Relaxed structures: Cu2CdGeS4

The Cu and Cd atoms of Cu2CdGeS4 were arranged in different patterns on the sites that they share. All patterns used one cell of 16 atoms with 6 of these sites, and the atoms and the lattice relaxed.

Cu2CdGeS4 (Fmm2), relaxed in HSE06 (VASP):
{"group": "Fmm2", "cell": {"a": 7.806, "b": 7.807, "c": 10.546}, "sites": [["Cd", "4a", 0, 0, 0], ["Cu", "8b", 0.25, 0.25, 0.2499], ["Ge", "4a", 0, 0, 0.5], ["S", "8c", 0, 0.2251, 0.3692], ["S", "8d", 0.2251, 0, 0.6309]]}

Cu2CdGeS4 (Fmm2), relaxed in PBEsol (VASP):
{"group": "Fmm2", "cell": {"a": 7.711, "b": 7.714, "c": 10.428}, "sites": [["Cd", "4a", 0, 0, 0], ["Cu", "8b", 0.25, 0.25, 0.25], ["Ge", "4a", 0, 0, 0.5], ["S", "8c", 0, 0.2284, 0.3646], ["S", "8d", 0.2283, 0, 0.6354]]}

Cu2CdGeS4 (Fmm2), relaxed in r2SCAN (VASP):
{"group": "Fmm2", "cell": {"a": 7.777, "b": 7.779, "c": 10.466}, "sites": [["Cd", "4a", 0, 0, 0], ["Cu", "8b", 0.25, 0.25, 0.25], ["Ge", "4a", 0, 0, 0.4999], ["S", "8c", 0, 0.2264, 0.3662], ["S", "8d", 0.2263, 0, 0.6338]]}

Cu2CdGeS4 (C2), relaxed in HSE06 (VASP):
{"group": "C2", "cell": {"a": 7.69, "b": 10.922, "c": 5.438, "beta": 134.99}, "sites": [["Cd", "2b", 0, 0.75, 0.5], ["Cu", "2a", 0, 0.0003, 0], ["Cu", "2b", 0, 0.25, 0.5], ["Ge", "2a", 0, 0.4999, 0], ["S", "4c", 0.2237, 0.3847, 0.9667], ["S", "4c", 0.2431, 0.1152, 0.5195]]}

Cu2CdGeS4 (C2), relaxed in PBEsol (VASP):
{"group": "C2", "cell": {"a": 7.584, "b": 10.822, "c": 5.363, "beta": 134.99}, "sites": [["Cd", "2b", 0, 0.75, 0.5], ["Cu", "2a", 0, 0.9999, 0], ["Cu", "2b", 0, 0.25, 0.5], ["Ge", "2a", 0, 0.5, 0], ["S", "4c", 0.2279, 0.3834, 0.9604], ["S", "4c", 0.2325, 0.1166, 0.5048]]}

Cu2CdGeS4 (C2), relaxed in r2SCAN (VASP):
{"group": "C2", "cell": {"a": 7.641, "b": 10.888, "c": 5.403, "beta": 134.99}, "sites": [["Cd", "2b", 0, 0.25, 0.5], ["Cu", "2a", 0, 0.0003, 0], ["Cu", "2b", 0, 0.75, 0.5], ["Ge", "2a", 0, 0.4999, 0], ["S", "4c", 0.2255, 0.6158, 0.4893], ["S", "4c", 0.2361, 0.8841, 0.9616]]}

Cu2CdGeS4 (P1), relaxed in PBEsol (VASP):
16
Lattice="-2.7121 2.703 -5.3129 2.6937 -2.7055 -5.3047 -5.4093 -5.412 -0.011" pbc="T T T"
S -1.487 -1.25 -9.433
S -4.069 -4.039 -9.28
Cu -2.81 -5.415 -8.048
Cu -5.428 -2.785 -7.96
Cd 0.007 -2.592 -7.966
Cu -2.632 -0.02 -7.892
S -4.199 -1.246 -6.785
S -1.368 -4.271 -6.69
S -6.74 -4.088 -6.633
S -3.949 -6.631 -6.514
Ge -5.4 -5.359 -5.346
Cu -8.025 -2.708 -5.317
Cd -2.807 -2.719 -5.313
Ge -5.44 -0.057 -5.291
S -1.14 -1.361 -3.981
S -4.195 -4.197 -3.845

Cu2CdGeS4 (P1), relaxed in r2SCAN (VASP):
16
Lattice="-2.7332 2.7234 -5.3409 2.7156 -2.7281 -5.3342 -5.453 -5.4556 -0.0117" pbc="T T T"
S -1.511 -1.284 -9.495
S -4.081 -4.054 -9.343
Cu -2.828 -5.449 -8.09
Cu -5.471 -2.811 -8.001
Cd 0.014 -2.608 -8.012
Cu -2.656 -0.026 -7.938
S -4.242 -1.248 -6.801
S -1.361 -4.306 -6.716
S -1.324 1.31 -6.646
S -3.998 -6.669 -6.544
Ge -5.445 -5.409 -5.37
Cu -8.081 -2.727 -5.351
Cd -2.837 -2.753 -5.339
Ge -5.484 -0.056 -5.323
S -1.15 -1.363 -4.017
S -4.246 -4.242 -3.875

Cu2CdGeS4 (Aem2), relaxed in PBEsol (VASP):
{"group": "Aem2", "cell": {"a": 7.612, "b": 7.566, "c": 10.799}, "sites": [["Cd", "4a", 0, 0, 0.4937], ["Cu", "4b", 0.5, 0, 0.0055], ["Cu", "4c", 0.2678, 0.25, 0.7501], ["Ge", "4c", 0.2659, 0.25, 0.249], ["S", "4c", 0.0004, 0.25, 0.1479], ["S", "4c", 0.4961, 0.25, 0.1193], ["S", "8d", 0.2735, 0.0024, 0.3672]]}

Cu2CdGeS4 (Aem2), relaxed in r2SCAN (VASP):
{"group": "Aem2", "cell": {"a": 7.672, "b": 7.624, "c": 10.861}, "sites": [["Cd", "4a", 0, 0, 0.494], ["Cu", "4b", 0.5, 0, 0.0051], ["Cu", "4c", 0.2695, 0.25, 0.7507], ["Ge", "4c", 0.2657, 0.25, 0.2487], ["S", "4c", 0.0032, 0.25, 0.1486], ["S", "4c", 0.493, 0.25, 0.1202], ["S", "8d", 0.2724, 0.0055, 0.3664]]}
